Relaxed structures: PbSb2O6

Biaxial strain was applied to PbSb2O6 in the (0001) plane. Positive strain is tensile. The atoms and the rest of the lattice relaxed, so that the only stress is the imposed one.

PbSb2O6 (P-31m), -1% biaxial strain in the (0001) plane, relaxed in PBEsol (VASP):
{"group": "P-31m", "cell": {"a": 5.281, "c": 5.429}, "sites": [["O", "6k", 0, 0.3767, 0.2931], ["Pb", "1a", 0, 0, 0], ["Sb", "2d", "1/3", "2/3", 0.5]]}

PbSb2O6 (P-31m), +1% biaxial strain in the (0001) plane, relaxed in PBEsol (VASP):
{"group": "P-31m", "cell": {"a": 5.388, "c": 5.303}, "sites": [["O", "6k", 0, 0.3798, 0.2908], ["Pb", "1a", 0, 0, 0], ["Sb", "2d", "1/3", "2/3", 0.5]]}

PbSb2O6 (P-31m), +2% biaxial strain in the (0001) plane, relaxed in PBEsol (VASP):
{"group": "P-31m", "cell": {"a": 5.441, "c": 5.241}, "sites": [["O", "6k", 0, 0.3809, 0.2896], ["Pb", "1a", 0, 0, 0], ["Sb", "2d", "1/3", "2/3", 0.5]]}

PbSb2O6 (P-31m), +2% biaxial strain in the (0001) plane, other dimensions held, relaxed in PBEsol (VASP):
{"group": "P-31m", "cell": {"a": 5.441, "c": 5.366}, "sites": [["O", "6k", 0, 0.3804, 0.2937], ["Pb", "1a", 0, 0, 0], ["Sb", "2d", "1/3", "2/3", 0.5]]}
